Relaxed structures: RhCoAl

In RhCoAl, every Co atom was replaced by Ni, Cu, Ru or Ir. Each began in the structure of RhCoAl, and the atoms and the lattice relaxed within its symmetry.

RhCuAl (Fmmm), relaxed in PBEsol (VASP):
{"group": "Fmmm", "cell": {"a": 5.61, "b": 7.914, "c": 8.408}, "sites": [["Al", "8i", 0, 0, 0.2941], ["Cu", "8h", 0, 0.2442, 0], ["Rh", "8f", 0.25, 0.25, 0.25]]}

RhIrAl (Fmmm), held on the lattice of RhCoAl, relaxed in PBEsol (VASP):
{"group": "Fmmm", "cell": {"a": 5.281, "b": 7.029, "c": 8.969}, "sites": [["Al", "8i", 0, 0, 0.3578], ["Ir", "8h", 0, 0.1985, 0], ["Rh", "8f", 0.25, 0.25, 0.25]]}
